Relaxed structures: HfO2

In HfO2, every Hf atom was replaced by Ti, Zr or Sn. Each began in the structure of HfO2, and the atoms and the lattice relaxed within its symmetry.

TiO2 (Fm-3m), unstable to distortion according to a learned potential, relaxed in LDA (VASP):
{"group": "Fm-3m", "cell": {"a": 4.743}, "sites": [["O", "8c", 0.25, 0.25, 0.25], ["Ti", "4a", 0, 0, 0]]}

TiO2 (Fm-3m), held on the lattice of HfO2, relaxed in LDA (VASP):
{"group": "Fm-3m", "cell": {"a": 4.985}, "sites": [["O", "8c", 0.25, 0.25, 0.25], ["Ti", "4a", 0, 0, 0]]}

TiO2 (Fm-3m), held on the lattice of HfO2, relaxed in PBE (CP2K):
{"group": "Fm-3m", "cell": {"a": 5.048}, "sites": [["O", "8c", 0.25, 0.25, 0.25], ["Ti", "4a", 0, 0, 0]]}
